Relaxed structures: CoSi

One point defect at a time was put into CoSi: Si vacancy; Co vacancy; Si-on-Co antisite. The perfect cell has 32 atoms. Its lattice was held, and the atoms relaxed.

A neutral Si-on-Co antisite in CoSi (P213), 32-atom cell, spin-polarized, relaxed in PBE (VASP):
{"group": "R3", "cell": {"a": 12.528, "c": 7.672}, "sites": [["Co", "9b", 0.0496, 0.6985, 0.6985], ["Co", "9b", 0.0499, 0.1947, 0.7062], ["Co", "9b", 0.1349, 0.0148, 0.367], ["Co", "9b", 0.1613, 0.4605, 0.6961], ["Co", "9b", 0.1638, 0.3348, 0.2294], ["Si", "3a", 0, 0, 0.582], ["Si", "3a", 0, 0, 0.9], ["Si", "9b", 0.0008, 0.5, 0.5919], ["Si", "9b", 0.0176, 0.3827, 0.1358], ["Si", "9b", 0.021, 0.8779, 0.15], ["Si", "9b", 0.0301, 0.8126, 0.4703], ["Si", "9b", 0.1807, 0.7225, 0.4607]]}
